Relaxed structures: FeSbS

In FeSbS, every Fe atom was replaced by Ru or Os. Each began in the structure of FeSbS, and the atoms and the lattice relaxed within its symmetry.

FeSbS (P21/c), relaxed in LDA (GPAW):
{"group": "P2_1/c", "cell": {"a": 5.922, "b": 5.791, "c": 5.906, "beta": 112.78}, "sites": [["Fe", "4e", 0.1984, 0.5179, 0.6977], ["S", "4e", 0.1421, 0.6408, 0.33], ["Sb", "4e", 0.3527, 0.1338, 0.6312]]}

RuSbS (P21/c), relaxed in LDA (GPAW):
{"group": "P2_1/c", "cell": {"a": 6.132, "b": 6.063, "c": 6.139, "beta": 111.82}, "sites": [["Ru", "4e", 0.203, 0.5143, 0.6974], ["S", "4e", 0.1475, 0.6342, 0.3208], ["Sb", "4e", 0.3508, 0.1301, 0.6298]]}

OsSbS (P21/c), relaxed in LDA (GPAW):
{"group": "P2_1/c", "cell": {"a": 6.159, "b": 6.079, "c": 6.163, "beta": 111.59}, "sites": [["Os", "4e", 0.2034, 0.5151, 0.6977], ["S", "4e", 0.147, 0.634, 0.3198], ["Sb", "4e", 0.3511, 0.1305, 0.6284]]}

OsSbS (P21/c), held on the lattice of FeSbS, relaxed in LDA (GPAW):
{"group": "P2_1/c", "cell": {"a": 5.923, "b": 5.791, "c": 5.906, "beta": 112.77}, "sites": [["Os", "4e", 0.2038, 0.517, 0.6983], ["S", "4e", 0.151, 0.6322, 0.3167], ["Sb", "4e", 0.3501, 0.1301, 0.6326]]}
